Crystal record: Hg2Cd4Se3Te3 (P3m1)

Hg2Cd4Se3Te3 was modelled from Hg2Zn4Se3Te3 (P3m1; itself made from ZnTe by substitution) by replacing Zn by Cd.

VASP relaxed the cell in PBEsol, with PBE PAW potentials (Se, Cd, Te, Hg), a 450 eV cutoff, Gaussian smearing of 0.02 eV. That geometry also served for the hybrid HSE06 (our DFT code). A copy was also relaxed with RPBE+D4+SOC (our DFT code).

Computing times, on virtual CPUs of a shared Intel Xeon (Granite Rapids) server
Method | k-points | One run
PBEsol (VASP) | 8×8×1 | not given
RPBE+D4+SOC (our DFT code) | 8×8×1 | 3.6 min on 8 CPUs
r2SCAN+D3(BJ) (our DFT code) | 8×8×1 | 78 s on 1 CPU
HSE06 (our DFT code) | 4×4×1 | 4.2 min on 6 CPUs
One run is the wall time to compute the 12-atom cell from scratch, at fixed geometry with those k-points, plus any analysis of its bands, orbitals and charges, which differs between methods.

{"space_group": "P3m1 (No. 156)", "abc_angstrom": [4.459, 4.459, 21.86], "angles": [90, 90, 120], "sites": [["Cd", "1b", 0.3333, 0.6667, 0.9874], ["Cd", "1b", 0.3333, 0.6667, 0.3412], ["Cd", "1b", 0.3333, 0.6667, 0.6757], ["Cd", "1a", 0, 0, 0.8314], ["Se", "1b", 0.3333, 0.6667, 0.4619], ["Se", "1b", 0.3333, 0.6667, 0.7965], ["Se", "1a", 0, 0, 0.9527], ["Te", "1b", 0.3333, 0.6667, 0.1168], ["Te", "1a", 0, 0, 0.2935], ["Te", "1a", 0, 0, 0.6281], ["Hg", "1a", 0, 0, 0.1656], ["Hg", "1a", 0, 0, 0.4991]]}

Property | PBEsol | HSE06 | RPBE+D4+SOC
Band gap (eV) | 0.00 | 0.19 | 0.00
Formation energy (eV/atom) | −0.354 | n/a | −0.263
Volume per atom (Å³) | 31.36 | n/a | 31.60
Bulk modulus (GPa) | 46 | n/a | n/a

It has no band gap in PBEsol. The machine-learned potential PET-MAD-S 1.6 disagrees on the formation energy, giving −0.514 eV/atom.

At 0 K, PBEsol finds no imaginary vibration at the zone centre.